LaTlSSe (R3m)

This crystal was built from YbTlSSe (R3m; itself made from TlYbS2 by substitution) by replacing Yb by La.

Structure relaxed by PBE in the program VASP. Also run on that structure: r2SCAN (VASP). Relaxed separately: the machine-learned potential MACE-MPA-0.

Computing times, on virtual CPUs of a shared server
Method | k-points | One run
PBE (VASP) | 10×10×10 | 2.4 min on 2 CPUs
r2SCAN (VASP) | 10×10×10 | 5.6 min on 2 CPUs
MACE-MPA-0 | n/a | under 1 s on 1 CPU
One run is the wall time to compute the 4-atom cell from scratch, at fixed geometry with those k-points, plus any analysis of its bands, orbitals and charges, which differs between methods.

Spin-orbit coupling is left out of the properties listed below, though the crystal holds Tl. The formation energy's elemental references include the S8 molecule. In PBE, the conduction edge lies off the points of symmetry and was only roughly located, which at times puts the electron mass 10% or more off.

Property | Method and value
Band gap (eV) | PBE gives 1.93, r2SCAN gives 2.24
Formation energy (eV/atom) | PBE gives −1.494, MACE-MPA-0 gives −1.505
Volume per atom (Å³) | PBE gives 31.24, MACE-MPA-0 gives 31.47
Bulk modulus (GPa) | MACE-MPA-0 gives 36
Harmonic-mean electron mass (m_e) | PBE gives 0.833, r2SCAN gives 1.013
Harmonic-mean hole mass (m_e) | PBE gives 0.41, r2SCAN gives 0.42

In PBE the gap is indirect; the valence edge is mainly Se p, S p and Tl s; the conduction edge is mainly La f and La d.

At 0 K, MACE-MPA-0 finds no imaginary vibration in a supercell of 16 atoms.

data_LaTlSSe
_symmetry_space_group_name_H-M 'R3m'
_symmetry_Int_Tables_number 160
_cell_length_a 4.36
_cell_length_b 4.36
_cell_length_c 22.771
_cell_angle_alpha 90
_cell_angle_beta 90
_cell_angle_gamma 120
loop_
_atom_site_label
_atom_site_fract_x
_atom_site_fract_y
_atom_site_fract_z
S1 0 0 0.7326
Se1 0 0 0.2615
La1 0 0 0.004
Tl1 0 0 0.5019

La has 3 S at 2.89 and 3 Se at 3.05 Å; Tl has 3 S at 3.44 and 3 Se at 3.29 Å.